Relaxed structures: Si6Ge5C

Shear strain was applied to Si6Ge5C between [001] and [010]. The strain is the decrease of the right angle between them, in hundredths of a radian. Indices refer to the conventional cell of the ordered crystal (Cm). Only the atoms relaxed in the strained cells.

Si6Ge5C (Cm), +1.8% shear strain between [001] and [010], relaxed in r2SCAN (VASP):
12
Lattice="-1.121 -5.6796 -3.0828 -1.0189 5.6604 -3.0827 6.5231 0.0587 0.0038" pbc="T T T"
Si 2.088 -0.288 -5.489
Ge 2.159 -3.791 -3.076
Ge 5.424 -1.834 -3.103
Ge 2.189 0.054 -3.076
Ge -1.048 1.991 -3.078
C 2.246 3.801 -3.079
Ge 5.499 5.624 -3.072
Si 3.185 2.213 -2.408
Si 0.367 3.782 -2.422
Si -0.064 -3.818 -2.312
Si -0.034 0.028 -2.311
Si 3.245 -1.864 -2.006

Si6Ge5C (Cm), +1.8% shear strain between [001] and [010], relaxed in PBEsol (GPAW):
12
Lattice="-1.1207 -5.6895 -3.0859 -1.0185 5.6702 -3.0859 6.5322 0.0588 0" pbc="T T T"
Si 2.092 -0.299 -5.496
Ge 2.167 -3.801 -3.078
Ge 5.427 -1.838 -3.118
Ge 2.196 0.058 -3.078
Ge -1.049 2.005 -3.079
C 2.254 3.808 -3.085
Ge 5.505 5.626 -3.077
Si 3.189 2.225 -2.412
Si 0.385 3.788 -2.431
Si -0.067 -3.828 -2.317
Si -0.037 0.03 -2.316
Si 3.248 -1.868 -2

Si6Ge5C (Cm), +3.6% shear strain between [001] and [010], relaxed in r2SCAN (VASP):
12
Lattice="-1.172 -5.6892 -3.0828 -0.9678 5.6507 -3.0827 6.5231 0.1174 0.0038" pbc="T T T"
Si 2.084 -0.276 -5.488
Ge 2.126 -3.77 -3.076
Ge 5.407 -1.779 -3.103
Ge 2.186 0.076 -3.075
Ge -1.026 1.99 -3.079
C 2.279 3.822 -3.078
Ge 5.545 5.682 -3.072
Si 3.207 2.235 -2.409
Si 0.401 3.783 -2.421
Si -0.096 -3.823 -2.312
Si -0.036 0.023 -2.311
Si 3.228 -1.839 -2.005

Si6Ge5C (Cm), +3.6% shear strain between [001] and [010], relaxed in PBEsol (GPAW):
12
Lattice="-1.1719 -5.6991 -3.0859 -0.9674 5.6606 -3.0859 6.5322 0.1176 0" pbc="T T T"
Si 2.087 -0.288 -5.495
Ge 2.135 -3.78 -3.079
Ge 5.409 -1.782 -3.118
Ge 2.194 0.08 -3.078
Ge -1.026 2.005 -3.081
C 2.288 3.829 -3.085
Ge 5.55 5.684 -3.077
Si 3.212 2.247 -2.413
Si 0.42 3.79 -2.431
Si -0.099 -3.833 -2.317
Si -0.04 0.025 -2.316
Si 3.231 -1.842 -1.999

Si6Ge5C (Cm), +5.4% shear strain between [001] and [010], relaxed in r2SCAN (VASP):
12
Lattice="-1.2231 -5.6988 -3.0828 -0.9168 5.6411 -3.0826 6.5231 0.1761 0.0038" pbc="T T T"
Si 2.08 -0.264 -5.487
Ge 2.094 -3.749 -3.076
Ge 5.389 -1.723 -3.103
Ge 2.184 0.097 -3.075
Ge -1.005 1.989 -3.08
C 2.313 3.842 -3.078
Ge 5.59 5.739 -3.072
Si 3.229 2.258 -2.409
Si 0.435 3.785 -2.421
Si -0.128 -3.828 -2.313
Si -0.037 0.018 -2.311
Si 3.212 -1.813 -2.004

Si6Ge5C (Cm), +5.4% shear strain between [001] and [010], relaxed in PBEsol (GPAW):
12
Lattice="-1.223 -5.7087 -3.0859 -0.9163 5.651 -3.0859 6.5322 0.1764 0" pbc="T T T"
Si 2.083 -0.278 -5.493
Ge 2.104 -3.758 -3.078
Ge 5.391 -1.726 -3.118
Ge 2.191 0.102 -3.077
Ge -1.004 2.005 -3.082
C 2.321 3.851 -3.085
Ge 5.595 5.742 -3.076
Si 3.235 2.269 -2.414
Si 0.455 3.792 -2.431
Si -0.131 -3.839 -2.318
Si -0.042 0.019 -2.317
Si 3.214 -1.817 -1.998
